Relaxed structures: Zn2MoO4

In Zn2MoO4, every Zn atom was replaced by Mg, Cu or Hg. Each began in the structure of Zn2MoO4, and the atoms and the lattice relaxed within its symmetry.

Zn2MoO4 (C2/c), relaxed in r2SCAN (VASP):
{"group": "C2/c", "cell": {"a": 7.861, "b": 10.923, "c": 4.789, "beta": 115.28}, "sites": [["Mo", "4e", 0, 0.3945, 0.25], ["O", "8f", 0.1498, 0.2938, 0.1687], ["O", "8f", 0.1567, 0.4514, 0.6491], ["Zn", "8f", 0.1454, 0.1169, 0.9675]]}

Zn2MoO4 (C2/c), relaxed in PBEsol (VASP):
{"group": "C2/c", "cell": {"a": 7.815, "b": 10.853, "c": 4.785, "beta": 115.08}, "sites": [["Mo", "4e", 0, 0.3956, 0.25], ["O", "8f", 0.1503, 0.2932, 0.1688], ["O", "8f", 0.157, 0.4524, 0.6501], ["Zn", "8f", 0.146, 0.1165, 0.9661]]}

Mg2MoO4 (C2/c), spin-polarized, relaxed in PBEsol (VASP):
{"group": "C2/c", "cell": {"a": 8.744, "b": 9.737, "c": 5.299, "beta": 98.87}, "sites": [["Mg", "8f", 0.2243, 0.3736, 0.3643], ["Mo", "4e", 0, 0.3893, 0.75], ["O", "8f", 0.1065, 0.2549, 0.5753], ["O", "8f", 0.1481, 0.4635, 0.0409]]}

Cu2MoO4 (C2/c), relaxed in PBEsol (VASP):
{"group": "C2/c", "cell": {"a": 8.337, "b": 9.798, "c": 5.682, "beta": 121.42}, "sites": [["Cu", "8f", 0.1428, 0.0696, 0.0168], ["Mo", "4e", 0, 0.3364, 0.25], ["O", "8f", 0.0467, 0.2327, 0.0384], ["O", "8f", 0.2, 0.4388, 0.4808]]}

Hg2MoO4 (C2/c), relaxed in r2SCAN (VASP):
{"group": "C2/c", "cell": {"a": 8.792, "b": 11.772, "c": 4.927, "beta": 114.97}, "sites": [["Hg", "8f", 0.1423, 0.1093, 0.9804], ["Mo", "4e", 0, 0.3996, 0.25], ["O", "8f", 0.1348, 0.452, 0.6428], ["O", "8f", 0.1406, 0.3074, 0.1965]]}

Hg2MoO4 (C2/c), relaxed in PBEsol (VASP):
{"group": "C2/c", "cell": {"a": 8.726, "b": 11.595, "c": 4.912, "beta": 114.62}, "sites": [["Hg", "8f", 0.1419, 0.1082, 0.9808], ["Mo", "4e", 0, 0.3997, 0.25], ["O", "8f", 0.1341, 0.452, 0.6444], ["O", "8f", 0.1421, 0.3056, 0.1972]]}
